Relaxed structures: BaPt2P2

One point defect at a time was put into BaPt2P2: Ba vacancy; P-on-Pt antisite; P interstitial. The perfect cell has 25 atoms. Its lattice was held, and the atoms relaxed.

BaPt2P2 (I4/mmm), relaxed in r2SCAN:
{"group": "I4/mmm", "cell": {"a": 4.543, "c": 10.087}, "sites": [["Ba", "2a", 0, 0, 0], ["P", "4d", 0, 0.5, 0.25], ["Pt", "4e", 0, 0, 0.3297]]}

BaPt2P2 (I4/mmm), relaxed in PBEsol:
{"group": "I4/mmm", "cell": {"a": 4.486, "c": 9.694}, "sites": [["Ba", "2a", 0, 0, 0], ["P", "4d", 0, 0.5, 0.25], ["Pt", "4e", 0, 0, 0.3419]]}

BaPt2P2 (I4/mmm), relaxed in r2SCAN+SOC:
{"group": "I4/mmm", "cell": {"a": 4.535, "c": 10.088}, "sites": [["Ba", "2a", 0, 0, 0], ["P", "4d", 0, 0.5, 0.25], ["Pt", "4e", 0, 0, 0.3299]]}

A neutral Ba vacancy in BaPt2P2 (I4/mmm), 25-atom cell, relaxed in r2SCAN:
{"group": "I4/m", "cell": {"a": 10.158, "c": 10.087}, "sites": [["Ba", "8h", 0.1001, 0.7059, 0.5], ["P", "4d", 0, 0.5, 0.25], ["P", "16i", 0.0997, 0.2007, 0.2389], ["Pt", "4e", 0, 0, 0.3076], ["Pt", "16i", 0.1025, 0.6961, 0.1689]]}

A neutral Ba vacancy in BaPt2P2 (I4/mmm), 25-atom cell, relaxed in PBEsol:
{"group": "I4/m", "cell": {"a": 10.031, "c": 9.694}, "sites": [["Ba", "8h", 0.098, 0.7083, 0.5], ["P", "4d", 0, 0.5, 0.25], ["P", "16i", 0.1004, 0.2018, 0.2361], ["Pt", "4e", 0, 0, 0.3105], ["Pt", "16i", 0.1027, 0.6956, 0.1564]]}

A neutral Ba vacancy in BaPt2P2 (I4/mmm), 25-atom cell, relaxed in r2SCAN+SOC:
{"group": "I4/m", "cell": {"a": 10.14, "c": 10.088}, "sites": [["Ba", "8h", 0.1001, 0.706, 0.5], ["P", "4d", 0, 0.5, 0.25], ["P", "16i", 0.0997, 0.2007, 0.239], ["Pt", "4e", 0, 0, 0.3082], ["Pt", "16i", 0.1025, 0.6961, 0.1683]]}

A neutral P-on-Pt antisite in BaPt2P2 (I4/mmm), 25-atom cell, relaxed in r2SCAN:
{"group": "I4", "cell": {"a": 10.158, "c": 10.087}, "sites": [["Ba", "2a", 0, 0, 0.4027], ["Ba", "8c", 0.0967, 0.7029, 0.9002], ["P", "2a", 0, 0, 0.725], ["P", "4b", 0, 0.5, 0.1482], ["P", "8c", 0.0994, 0.1993, 0.6442], ["P", "8c", 0.1003, 0.201, 0.1532], ["Pt", "2a", 0, 0, 0.0789], ["Pt", "8c", 0.0999, 0.6982, 0.2303], ["Pt", "8c", 0.1003, 0.7006, 0.5714]]}

A neutral P-on-Pt antisite in BaPt2P2 (I4/mmm), 25-atom cell, relaxed in PBEsol:
{"group": "I4", "cell": {"a": 10.031, "c": 9.694}, "sites": [["Ba", "2a", 0, 0, 0.4014], ["Ba", "8c", 0.0973, 0.7025, 0.9], ["P", "2a", 0, 0, 0.737], ["P", "4b", 0, 0.5, 0.1487], ["P", "8c", 0.1002, 0.2009, 0.152], ["P", "8c", 0.1006, 0.2009, 0.6459], ["Pt", "2a", 0, 0, 0.0646], ["Pt", "8c", 0.0997, 0.7011, 0.5606], ["Pt", "8c", 0.0999, 0.6985, 0.2414]]}

A neutral P-on-Pt antisite in BaPt2P2 (I4/mmm), 25-atom cell, relaxed in r2SCAN+SOC:
{"group": "I4", "cell": {"a": 10.14, "c": 10.088}, "sites": [["Ba", "2a", 0, 0, 0.4027], ["Ba", "8c", 0.0968, 0.7029, 0.9001], ["P", "2a", 0, 0, 0.7253], ["P", "4b", 0, 0.5, 0.1485], ["P", "8c", 0.0998, 0.1999, 0.6441], ["P", "8c", 0.1004, 0.2012, 0.1532], ["Pt", "2a", 0, 0, 0.0786], ["Pt", "8c", 0.1, 0.6982, 0.2312], ["Pt", "8c", 0.1002, 0.7007, 0.5705]]}

A neutral P interstitial in BaPt2P2 (I4/mmm), 25-atom cell, relaxed in r2SCAN:
26
Lattice="-6.8143 2.2714 -5.0437 2.2714 6.8143 -5.0437 -2.2714 -6.8143 -5.0437" pbc="T T T"
P -4.439 2.3 -12.56
P -6.838 -0.049 -12.478
Pt -6.786 2.283 -11.817
Ba -4.526 0 -10.087
Ba -4.494 4.536 -10.087
Ba -4.447 8.496 -10.087
Pt -6.877 -2.32 -8.495
Pt -2.175 2.321 -8.496
Pt -2.265 -2.283 -8.359
Pt -6.786 2.283 -8.358
Pt -2.254 6.814 -8.199
P -6.838 -0.049 -7.697
P -2.213 0.049 -7.698
P -4.612 -2.3 -7.615
P -4.439 2.3 -7.615
P -2.34 4.514 -7.515
P 0.017 2.272 -7.432
Pt -4.525 0 -6.931
Pt 0.006 4.531 -6.772
Pt -4.447 -4.493 -6.635
Pt -4.605 4.494 -6.635
P -2.258 -4.543 -5.044
Ba -2.329 -1.682 -5.044
Ba -2.286 2.279 -5.044
P 0.017 2.272 -2.656
P -2.213 0.049 -2.39

A neutral P interstitial in BaPt2P2 (I4/mmm), 25-atom cell, relaxed in PBEsol:
26
Lattice="-6.7292 2.2431 -4.847 2.2431 6.7292 -4.847 -2.2431 -6.7292 -4.847" pbc="T T T"
P -4.38 2.268 -12.054
P -6.772 -0.046 -11.996
Pt -6.69 2.238 -11.22
Ba -4.469 0 -9.694
Ba -4.395 4.502 -9.694
Ba -4.372 8.425 -9.694
Pt -6.835 -2.289 -8.227
Pt -2.249 -2.238 -8.168
Pt -6.69 2.238 -8.168
Pt -2.103 2.289 -8.227
Pt -2.226 6.729 -7.966
P -6.772 -0.046 -7.392
P -2.166 0.046 -7.392
P -4.558 -2.268 -7.334
P -4.38 2.268 -7.334
P -2.315 4.461 -7.207
P 0.017 2.243 -7.049
Pt -4.469 0 -6.575
Pt -0.006 4.491 -6.373
Pt -4.346 -4.44 -6.314
Pt -4.592 4.44 -6.314
P -2.227 -4.486 -4.847
Ba -2.323 -1.695 -4.847
Ba -2.3 2.227 -4.847
P 0.017 2.243 -2.645
P -2.166 0.046 -2.302

A neutral P interstitial in BaPt2P2 (I4/mmm), 25-atom cell, relaxed in r2SCAN+SOC:
26
Lattice="-6.8024 2.2675 -5.0438 2.2675 6.8024 -5.0438 -2.2675 -6.8024 -5.0438" pbc="T T T"
P -4.436 2.294 -12.558
P -6.827 -0.046 -12.476
Pt -6.777 2.279 -11.81
Ba -4.518 0 -10.088
Ba -4.482 4.528 -10.088
Ba -4.431 8.48 -10.088
Pt -6.865 -2.316 -8.494
Pt -2.17 2.317 -8.495
Pt -2.258 -2.279 -8.365
Pt -6.777 2.279 -8.365
Pt -2.25 6.802 -8.199
P -6.827 -0.046 -7.699
P -2.209 0.046 -7.699
P -4.599 -2.294 -7.617
P -4.436 2.294 -7.617
P -2.332 4.508 -7.514
P 0.017 2.268 -7.429
Pt -4.518 0 -6.932
Pt 0.009 4.524 -6.766
Pt -4.438 -4.486 -6.637
Pt -4.598 4.486 -6.637
P -2.252 -4.535 -5.044
Ba -2.335 -1.677 -5.044
Ba -2.286 2.274 -5.044
P 0.017 2.268 -2.659
P -2.209 0.046 -2.388
